Rb2AgAuSe2 (P-6m2)

Rb2AgAuSe2 was modelled from Rb2AgAuTe2 (P-6m2) by replacing Te by Se.

Method
VASP relaxed the cell in r2SCAN, with PBE PAW potentials (Se, Rb_sv, Ag, Au), a 450 eV cutoff, Gaussian smearing of 0.02 eV. A copy was also relaxed with PBEsol (VASP), the machine-learned potential PET-MAD-S 1.6+D3(BJ) and r2SCAN+D3(BJ) (VASP).

Computing times, on virtual CPUs of a shared Intel Xeon server
Method | k-points | One run
r2SCAN (VASP) | 6×6×3 | not given
r2SCAN (GPAW) | 6×6×3 | 2 min on 2 CPUs
PBEsol (VASP) | 6×6×3 | not given
r2SCAN+D3(BJ) (VASP) | 6×6×3 | not given
mBEEF (VASP) | 6×6×3 | not given
PET-MAD-S 1.6+D3(BJ) | n/a | under 1 s on 1 CPU
One run is the wall time to compute the 6-atom cell from scratch, at fixed geometry with those k-points, plus any analysis of its bands, orbitals and charges, which differs between methods.

Properties
Property | r2SCAN | PBEsol | PET-MAD-S 1.6+D3(BJ) | r2SCAN+D3(BJ)
Formation energy (eV/atom) | −0.794 | −0.650 | −0.783 | n/a
Volume per atom (Å³) | 29.58 | 28.74 | 28.72 | 28.75
Bulk modulus (GPa) | n/a | 35 | 36 | n/a
Shear modulus (GPa) | n/a | 16 | 20 | n/a
Debye temperature from elasticity (K) | n/a | 177 | 194 | n/a
Highest TO phonon at Γ (cm⁻¹) | 151 | 160 | 164 | n/a

It has no band gap in r2SCAN. The hybrid B1WC in the program VASP has no result, as it ends with partly filled bands, in which exact exchange at long range can trap a run. The hybrid HSE06 in the program VASP has no result, as it failed a test of convergence.

Stability
At 0 K, r2SCAN finds no imaginary vibration at the zone centre.

Structure
The crystal is hexagonal (P-6m2). Its primitive cell in JSON:
{"lattice_angstrom": [[4.5253, 0.0, 0.0], [-2.2626, 3.919, 0.0], [0.0, 0.0, 10.0066]], "species": ["Rb", "Rb", "Ag", "Se", "Se", "Au"], "fractional": [[0.0, 0.0, 0.2492], [0.0, 0.0, 0.7508], [0.3333, 0.6667, 0.0], [0.3333, 0.6667, 0.5], [0.6667, 0.3333, 0.0], [0.6667, 0.3333, 0.5]]}